Relaxed structures: CdZn5Te6

In CdZn5Te6, one Zn atom in 20 (site 3 of 3) was replaced by Al, Ga or Ag. All runs used one cell of 48 atoms, in which the atoms and the lattice relaxed.

CdZn5Te6 (R3), relaxed in r2SCAN:
{"group": "R3", "cell": {"a": 7.559, "c": 21.543}, "sites": [["Cd", "3a", 0, 0, 0.5005], ["Te", "3a", 0, 0, 0.0441], ["Te", "3a", 0, 0, 0.3702], ["Te", "3a", 0, 0, 0.7065], ["Te", "9b", 0.0029, 0.6509, 0.5435], ["Zn", "3a", 0, 0, 0.1679], ["Zn", "3a", 0, 0, 0.8303], ["Zn", "9b", 0.0003, 0.671, 0]]}

CdZn5Te6 (R3), relaxed in PBEsol:
{"group": "R3", "cell": {"a": 7.495, "c": 21.358}, "sites": [["Cd", "3a", 0, 0, 0.4996], ["Te", "3a", 0, 0, 0.2936], ["Te", "3a", 0, 0, 0.6298], ["Te", "3a", 0, 0, 0.9558], ["Te", "9b", 0.0184, 0.682, 0.7899], ["Zn", "3a", 0, 0, 0.1699], ["Zn", "3a", 0, 0, 0.832], ["Zn", "9b", 0.0043, 0.6667, 0.6666]]}

Al substituting for Zn (site 3 of 3) in CdZn5Te6 (R3), 1 in 20, relaxed in r2SCAN:
{"group": "R3", "cell": {"a": 15.177, "c": 21.555}, "sites": [["Al", "3a", 0, 0, 0.8322], ["Cd", "3a", 0, 0, 0.4982], ["Cd", "9b", 0.1659, 0.8304, 0.8333], ["Te", "3a", 0, 0, 0.2938], ["Te", "3a", 0, 0, 0.6294], ["Te", "3a", 0, 0, 0.9566], ["Te", "9b", 0.0001, 0.5002, 0.9561], ["Te", "9b", 0.0004, 0.501, 0.2941], ["Te", "9b", 0.0009, 0.6763, 0.4564], ["Te", "9b", 0.002, 0.1774, 0.4567], ["Te", "9b", 0.0078, 0.1653, 0.1232], ["Te", "9b", 0.1669, 0.334, 0.9633], ["Te", "9b", 0.1688, 0.0094, 0.79], ["Zn", "3a", 0, 0, 0.1699], ["Zn", "9b", 0.0002, 0.1676, 0], ["Zn", "9b", 0.0009, 0.6647, 0.9995], ["Zn", "9b", 0.0019, 0.5029, 0.1707], ["Zn", "9b", 0.0025, 0.1689, 0.3332], ["Zn", "9b", 0.1662, 0.3334, 0.1656], ["Zn", "9b", 0.1674, 0.4983, 0.3313]]}

Al substituting for Zn (site 3 of 3) in CdZn5Te6 (R3), 1 in 20, relaxed in PBEsol:
{"group": "R3", "cell": {"a": 15.076, "c": 21.313}, "sites": [["Al", "3a", 0, 0, 0.8314], ["Cd", "3a", 0, 0, 0.4981], ["Cd", "9b", 0.166, 0.8304, 0.8331], ["Te", "3a", 0, 0, 0.2942], ["Te", "3a", 0, 0, 0.6297], ["Te", "3a", 0, 0, 0.9573], ["Te", "9b", 0.0002, 0.5001, 0.9564], ["Te", "9b", 0.0003, 0.5008, 0.2948], ["Te", "9b", 0.0009, 0.6762, 0.4566], ["Te", "9b", 0.002, 0.1771, 0.4567], ["Te", "9b", 0.0077, 0.1653, 0.1232], ["Te", "9b", 0.167, 0.3341, 0.9635], ["Te", "9b", 0.1701, 0.0094, 0.7898], ["Zn", "3a", 0, 0, 0.1698], ["Zn", "9b", 0.0003, 0.1676, 0.9996], ["Zn", "9b", 0.0009, 0.6646, 0.9993], ["Zn", "9b", 0.0022, 0.5029, 0.171], ["Zn", "9b", 0.0025, 0.1688, 0.3328], ["Zn", "9b", 0.1661, 0.3334, 0.1655], ["Zn", "9b", 0.1672, 0.4982, 0.3309]]}

Al substituting for Zn (site 3 of 3) in CdZn5Te6 (R3), 1 in 20, relaxed in HSE06:
{"group": "R3", "cell": {"a": 15.249, "c": 21.628}, "sites": [["Al", "3a", 0, 0, 0.8324], ["Cd", "3a", 0, 0, 0.4983], ["Cd", "9b", 0.1659, 0.8306, 0.8333], ["Te", "3a", 0, 0, 0.2936], ["Te", "3a", 0, 0, 0.6292], ["Te", "3a", 0, 0, 0.9562], ["Te", "9b", 0.0001, 0.5002, 0.9563], ["Te", "9b", 0.0004, 0.501, 0.294], ["Te", "9b", 0.0007, 0.6755, 0.4565], ["Te", "9b", 0.002, 0.1768, 0.4569], ["Te", "9b", 0.0071, 0.1654, 0.1233], ["Te", "9b", 0.167, 0.334, 0.963], ["Te", "9b", 0.1676, 0.0087, 0.7904], ["Zn", "3a", 0, 0, 0.1695], ["Zn", "9b", 0.0002, 0.1677, 0.9999], ["Zn", "9b", 0.0009, 0.6648, 0.9995], ["Zn", "9b", 0.0017, 0.5028, 0.1704], ["Zn", "9b", 0.0024, 0.1687, 0.3332], ["Zn", "9b", 0.1661, 0.3333, 0.1655], ["Zn", "9b", 0.1674, 0.4985, 0.3314]]}

Ga substituting for Zn (site 3 of 3) in CdZn5Te6 (R3), 1 in 20, spin-polarized, relaxed in r2SCAN:
{"group": "R3", "cell": {"a": 15.148, "c": 21.658}, "sites": [["Cd", "3a", 0, 0, 0.4999], ["Cd", "9b", 0.1664, 0.8323, 0.8341], ["Ga", "3a", 0, 0, 0.8326], ["Te", "3a", 0, 0, 0.2934], ["Te", "3a", 0, 0, 0.6298], ["Te", "3a", 0, 0, 0.9623], ["Te", "9b", 0.0005, 0.5, 0.6304], ["Te", "9b", 0.0006, 0.175, 0.4563], ["Te", "9b", 0.0007, 0.501, 0.9555], ["Te", "9b", 0.0016, 0.6757, 0.4562], ["Te", "9b", 0.008, 0.1656, 0.1245], ["Te", "9b", 0.1669, 0.8326, 0.6257], ["Te", "9b", 0.1686, 0.4931, 0.4536], ["Zn", "3a", 0, 0, 0.1698], ["Zn", "9b", 0.0015, 0.5009, 0.169], ["Zn", "9b", 0.0019, 0.6684, 0.3333], ["Zn", "9b", 0.0021, 0.1687, 0.3334], ["Zn", "9b", 0.1652, 0.4967, 0.3309], ["Zn", "9b", 0.1661, 0.0003, 0.0022], ["Zn", "9b", 0.1664, 0.8328, 0.1656]]}

Ga substituting for Zn (site 3 of 3) in CdZn5Te6 (R3), 1 in 20, spin-polarized, relaxed in PBEsol:
{"group": "R3", "cell": {"a": 15.049, "c": 21.383}, "sites": [["Cd", "3a", 0, 0, 0.4993], ["Cd", "9b", 0.1666, 0.8311, 0.8336], ["Ga", "3a", 0, 0, 0.8312], ["Te", "3a", 0, 0, 0.2937], ["Te", "3a", 0, 0, 0.6302], ["Te", "3a", 0, 0, 0.9594], ["Te", "9b", 0.0004, 0.5004, 0.9558], ["Te", "9b", 0.0013, 0.1757, 0.4567], ["Te", "9b", 0.0013, 0.6758, 0.4565], ["Te", "9b", 0.0081, 0.1653, 0.1237], ["Te", "9b", 0.1663, 0.8328, 0.6268], ["Te", "9b", 0.1667, 0.3336, 0.9636], ["Te", "9b", 0.1691, 0.4936, 0.4553], ["Zn", "3a", 0, 0, 0.1698], ["Zn", "9b", 0.0002, 0.6644, 0.9997], ["Zn", "9b", 0.002, 0.5019, 0.1701], ["Zn", "9b", 0.0023, 0.1686, 0.3332], ["Zn", "9b", 0.1661, 0.4973, 0.3313], ["Zn", "9b", 0.1664, 0, 0.0005], ["Zn", "9b", 0.1667, 0.3335, 0.1654]]}

Ga substituting for Zn (site 3 of 3) in CdZn5Te6 (R3), 1 in 20, spin-polarized, relaxed in HSE06:
{"group": "R3", "cell": {"a": 15.224, "c": 21.718}, "sites": [["Cd", "3a", 0, 0, 0.5], ["Cd", "9b", 0.1666, 0.8323, 0.834], ["Ga", "3a", 0, 0, 0.8327], ["Te", "3a", 0, 0, 0.2932], ["Te", "3a", 0, 0, 0.6298], ["Te", "3a", 0, 0, 0.9626], ["Te", "9b", 0.0004, 0.5, 0.6302], ["Te", "9b", 0.0005, 0.1741, 0.4565], ["Te", "9b", 0.0007, 0.5009, 0.9558], ["Te", "9b", 0.0015, 0.675, 0.4564], ["Te", "9b", 0.0076, 0.1658, 0.1246], ["Te", "9b", 0.1669, 0.8327, 0.6256], ["Te", "9b", 0.1679, 0.493, 0.4539], ["Zn", "3a", 0, 0, 0.1693], ["Zn", "9b", 0.0016, 0.5008, 0.1686], ["Zn", "9b", 0.0017, 0.6683, 0.3333], ["Zn", "9b", 0.0019, 0.1684, 0.3333], ["Zn", "9b", 0.1652, 0.4968, 0.3311], ["Zn", "9b", 0.1662, 0.0002, 0.002], ["Zn", "9b", 0.1664, 0.8328, 0.1656]]}

Ag substituting for Zn (site 3 of 3) in CdZn5Te6 (R3), 1 in 20, relaxed in r2SCAN:
{"group": "R3", "cell": {"a": 15.124, "c": 21.602}, "sites": [["Ag", "3a", 0, 0, 0.8341], ["Cd", "3a", 0, 0, 0.5015], ["Cd", "9b", 0.0013, 0.4999, 0.4999], ["Te", "3a", 0, 0, 0.2934], ["Te", "3a", 0, 0, 0.631], ["Te", "3a", 0, 0, 0.9607], ["Te", "9b", 0.0007, 0.5009, 0.9555], ["Te", "9b", 0.001, 0.5002, 0.6301], ["Te", "9b", 0.0021, 0.6758, 0.4562], ["Te", "9b", 0.0081, 0.1656, 0.1245], ["Te", "9b", 0.1596, 0.4928, 0.1229], ["Te", "9b", 0.167, 0.3344, 0.6255], ["Te", "9b", 0.1698, 0.4935, 0.4542], ["Zn", "3a", 0, 0, 0.1699], ["Zn", "9b", 0, 0.501, 0.8321], ["Zn", "9b", 0.0008, 0.499, 0.1684], ["Zn", "9b", 0.0015, 0.1686, 0.3331], ["Zn", "9b", 0.0016, 0.668, 0.333], ["Zn", "9b", 0.1639, 0.0004, 0.0016], ["Zn", "9b", 0.1646, 0.4962, 0.3328]]}

Ag substituting for Zn (site 3 of 3) in CdZn5Te6 (R3), 1 in 20, relaxed in PBEsol:
{"group": "R3", "cell": {"a": 14.993, "c": 21.406}, "sites": [["Ag", "3a", 0, 0, 0.8338], ["Cd", "3a", 0, 0, 0.5016], ["Cd", "9b", 0.0011, 0.4997, 0.4999], ["Te", "3a", 0, 0, 0.2935], ["Te", "3a", 0, 0, 0.6312], ["Te", "3a", 0, 0, 0.9598], ["Te", "9b", 0.0007, 0.5008, 0.9555], ["Te", "9b", 0.001, 0.5003, 0.63], ["Te", "9b", 0.0024, 0.6756, 0.4563], ["Te", "9b", 0.0079, 0.1655, 0.1244], ["Te", "9b", 0.1597, 0.493, 0.123], ["Te", "9b", 0.167, 0.3344, 0.6256], ["Te", "9b", 0.1704, 0.4943, 0.4545], ["Zn", "3a", 0, 0, 0.1701], ["Zn", "9b", 0, 0.501, 0.832], ["Zn", "9b", 0.0007, 0.4989, 0.1686], ["Zn", "9b", 0.0015, 0.1686, 0.3331], ["Zn", "9b", 0.0017, 0.6679, 0.333], ["Zn", "9b", 0.1638, 0.0005, 0.0015], ["Zn", "9b", 0.1645, 0.4962, 0.3328]]}
